Relaxed structures: In4Al4P3As5

In In4Al4P3As5, one In atom in 8 (site 2 of 4) was replaced by Mg or Cd. All runs used one cell of 32 atoms, in which the atoms and the lattice relaxed.

Mg substituting for In (site 2 of 4) in In4Al4P3As5 (Cm), 1 in 8, relaxed in r2SCAN:
32
Lattice="6.8026 2.0194 0.0161 0 8.0775 0.0004 4.362 -2.0187 14.1951" pbc="T T T"
Al 0.495 2.028 1.103
Al 0.493 6.048 1.1
As 2.927 2.014 1.534
As 2.929 6.065 1.528
In 3.653 4.043 3.028
In 3.639 8.074 3.064
As 6.234 3.975 3.309
As 6.231 8.14 3.304
In 6.82 6.06 4.794
Mg 6.835 2.016 4.89
As 2.527 0.006 5.431
As 2.56 4.033 5.426
Al 3.145 1.996 6.694
Al 3.133 6.081 6.665
As 5.524 2.028 7.105
As 5.524 6.051 7.1
In 6.197 0.019 8.605
In 6.192 4.021 8.622
As 8.789 4.042 8.873
As 8.802 8.076 8.862
In 9.415 2.02 10.401
In 9.411 6.059 10.406
P 5.122 -0.006 10.928
P 5.115 4.045 10.938
Al 5.649 2.018 12.113
Al 5.645 6.06 12.128
P 8.025 2.019 12.557
P 8.024 6.06 12.562
Al 8.688 0.001 13.704
Al 8.69 4.039 13.697
P 11.071 0.002 14.117
P 11.075 4.038 14.099

Mg substituting for In (site 2 of 4) in In4Al4P3As5 (Cm), 1 in 8, relaxed in PBEsol:
32
Lattice="6.7834 2.0159 0.0138 0.0001 8.0632 0.0008 4.3448 -2.0144 14.1477" pbc="T T T"
Al 0.489 2.026 1.092
Al 0.489 6.036 1.088
As 2.918 2.011 1.529
As 2.921 6.054 1.522
In 3.638 4.037 3.015
In 3.627 8.059 3.047
As 6.214 3.963 3.297
As 6.211 8.132 3.292
In 6.794 6.05 4.768
Mg 6.813 2.013 4.88
As 2.524 0.008 5.409
As 2.547 4.026 5.403
Al 3.123 6.069 6.644
Al 3.133 1.996 6.676
As 5.511 2.027 7.093
As 5.516 6.039 7.075
In 6.174 0.015 8.58
In 6.17 4.018 8.601
As 8.76 4.036 8.85
As 8.773 8.061 8.836
In 9.386 2.015 10.366
In 9.382 6.05 10.374
P 5.101 -0.007 10.89
P 5.094 4.041 10.904
Al 5.632 2.014 12.067
Al 5.627 6.051 12.088
P 8 2.015 12.512
P 7.998 6.051 12.519
Al 8.663 4.032 13.645
Al 8.661 0.002 13.653
P 11.039 4.031 14.043
P 11.035 0.003 14.066

Cd substituting for In (site 2 of 4) in In4Al4P3As5 (Cm), 1 in 8, relaxed in r2SCAN:
32
Lattice="6.7965 2.0292 0.0113 -0.0017 8.1222 0.0003 4.3489 -2.031 14.1708" pbc="T T T"
Al 0.5 2.042 1.089
Al 0.494 6.081 1.083
As 2.928 2.028 1.531
As 2.922 6.098 1.522
In 3.629 4.068 3.009
In 3.615 8.119 3.035
As 6.216 4.042 3.288
As 6.216 8.142 3.286
In 6.807 6.093 4.817
Cd 6.812 2.028 4.864
As 2.565 0.005 5.429
As 2.559 4.058 5.417
Al 3.128 2.02 6.685
Al 3.118 6.103 6.669
As 5.512 2.034 7.115
As 5.509 6.082 7.103
In 6.186 0.009 8.589
In 6.181 4.045 8.603
As 8.784 4.06 8.862
As 8.789 8.116 8.855
In 9.4 2.026 10.37
In 9.395 6.089 10.376
P 5.111 -0.009 10.914
P 5.106 4.067 10.923
Al 5.638 2.027 12.083
Al 5.634 6.092 12.104
P 8.012 2.028 12.532
P 8.011 6.092 12.538
Al 8.67 0 13.67
Al 8.669 4.059 13.663
P 11.052 0.001 14.091
P 11.055 4.057 14.065

Cd substituting for In (site 2 of 4) in In4Al4P3As5 (Cm), 1 in 8, relaxed in PBEsol:
32
Lattice="6.778 2.0246 0.009 -0.0015 8.1034 0.0004 4.3323 -2.026 14.1134" pbc="T T T"
Al 0.494 2.037 1.083
Al 0.488 6.067 1.076
As 2.919 2.023 1.526
As 2.915 6.085 1.516
In 3.618 4.06 2.995
In 3.608 8.1 3.021
As 6.198 4.022 3.283
As 6.199 8.135 3.281
Cd 6.794 2.024 4.84
In 6.783 6.078 4.789
As 2.544 0.006 5.4
As 2.547 4.049 5.39
Al 3.106 6.09 6.64
Al 3.118 2.015 6.657
As 5.505 2.029 7.076
As 5.497 6.068 7.074
In 6.164 0.009 8.556
In 6.161 4.035 8.571
As 8.756 4.051 8.83
As 8.759 8.097 8.823
In 9.373 2.021 10.33
In 9.369 6.075 10.337
P 5.091 -0.008 10.868
P 5.087 4.058 10.878
Al 5.62 2.023 12.033
Al 5.617 6.079 12.054
P 7.987 2.023 12.479
P 7.986 6.079 12.486
Al 8.645 0.001 13.611
Al 8.644 4.049 13.603
P 11.017 0.002 14.03
P 11.02 4.048 14.004
